Crystal record: WIrO4 (P21/c)

The starting structure is that of IrO2 (P4_2/mnm), with 1/2 of the Ir replaced by W in one ordered arrangement.

We optimised the atoms and lattice with plane-wave PBE, keeping the symmetry. For comparison we relaxed it with r2SCAN.

Computing times, on virtual CPUs of a shared Intel Xeon (Granite Rapids) server
Method | k-points | One run
PBE | 7×7×7 | 2.1 min on 1 CPU
r2SCAN | 7×7×7 | 2.1 min on 2 CPUs
One run is the wall time to compute the 12-atom cell from scratch, at fixed geometry with those k-points, plus any analysis of its bands, orbitals and charges, which differs between methods.

The density of states is a broadened average over interpolated bands, and can be 20% or more from the value at the Fermi level itself.

Property | PBE | r2SCAN
Formation energy (eV/atom) | −1.322 | −1.491
Volume per atom (Å³) | 11.30 | 11.05
Bulk modulus (GPa) | 242 | n/a
Density of states within 0.4 eV of E_F (states/eV per atom) | 0.41 | 0.38
Shear modulus (GPa) | 88 | n/a
Highest phonon at Γ (cm⁻¹) | 715 | n/a

It has no band gap in PBE, and the states at the Fermi level are mainly W d and Ir d. The machine-learned potential PET-OMat-S has no result, as it relaxes the parent to another structure.

At 0 K, PBE finds it unstable, with imaginary vibration at the zone centre (down to 152i cm⁻¹).

The crystal is monoclinic (P21/c). Its primitive cell in POSCAR format:
WIrO4
1.0
5.6324 0 -0.4441
0 4.8355 0
-2.3146 0 5.1606
O W Ir
8 2 2
Direct
0.3373 0.2058 0.1348
0.6627 0.7058 0.3652
0.1378 0.776 0.3391
0.3373 0.2942 0.6348
0.8622 0.224 0.6609
0.1378 0.724 0.8391
0.6627 0.7942 0.8652
0.8622 0.276 0.1609
0 0.5 0.5
0 0 0
0.5 0 0.5
0.5 0.5 0